Relaxed structures: Si4GeSn3

A uniaxial stress strained Si4GeSn3 along [100]. Positive strain is tensile. Indices refer to the conventional cell of the ordered crystal (Cm). On the cubic axes of the simpler crystal in which Si and Sn aren't told apart, [100] is of the type <110>. The atoms and the rest of the lattice relaxed, so that the only stress is the imposed one.

Si4GeSn3 (Cm), -3% uniaxial strain along [100], relaxed in r2SCAN:
{"group": "Cm", "cell": {"a": 8.093, "b": 8.295, "c": 5.987, "beta": 90.16}, "sites": [["Ge", "2a", 0.4896, 0.5, 0.9886], ["Si", "2a", 0.0111, 0.5, 0.9881], ["Si", "2a", 0.2476, 0.5, 0.2283], ["Si", "4b", 0.4997, 0.247, 0.7721], ["Sn", "2a", 0.2536, 0, 0.2332], ["Sn", "4b", 0.2493, 0.2612, 0.5087]]}

Si4GeSn3 (Cm), -3% uniaxial strain along [100], relaxed in PBEsol:
{"group": "Cm", "cell": {"a": 8.074, "b": 8.274, "c": 5.972, "beta": 90.19}, "sites": [["Ge", "2a", 0.4896, 0.5, 0.9882], ["Si", "2a", 0.0114, 0.5, 0.9876], ["Si", "2a", 0.2477, 0.5, 0.2282], ["Si", "4b", 0.4996, 0.2469, 0.7726], ["Sn", "2a", 0.254, 0, 0.2332], ["Sn", "4b", 0.249, 0.2616, 0.5088]]}

Si4GeSn3 (Cm), -3% uniaxial strain along [100], other dimensions held, relaxed in r2SCAN:
{"group": "Cm", "cell": {"a": 8.093, "b": 8.281, "c": 5.92, "beta": 90.15}, "sites": [["Ge", "2a", 0.4896, 0.5, 0.9886], ["Si", "2a", 0.0113, 0.5, 0.988], ["Si", "2a", 0.2477, 0.5, 0.2281], ["Si", "4b", 0.4997, 0.247, 0.7723], ["Sn", "2a", 0.2537, 0, 0.2329], ["Sn", "4b", 0.2492, 0.2613, 0.5089]]}

Si4GeSn3 (Cm), -3% uniaxial strain along [100], other dimensions held, relaxed in PBEsol:
{"group": "Cm", "cell": {"a": 8.074, "b": 8.253, "c": 5.9, "beta": 90.18}, "sites": [["Ge", "2a", 0.4896, 0.5, 0.9883], ["Si", "2a", 0.0116, 0.5, 0.9874], ["Si", "2a", 0.2477, 0.5, 0.228], ["Si", "4b", 0.4995, 0.2469, 0.7727], ["Sn", "2a", 0.2541, 0, 0.2327], ["Sn", "4b", 0.249, 0.2616, 0.5091]]}
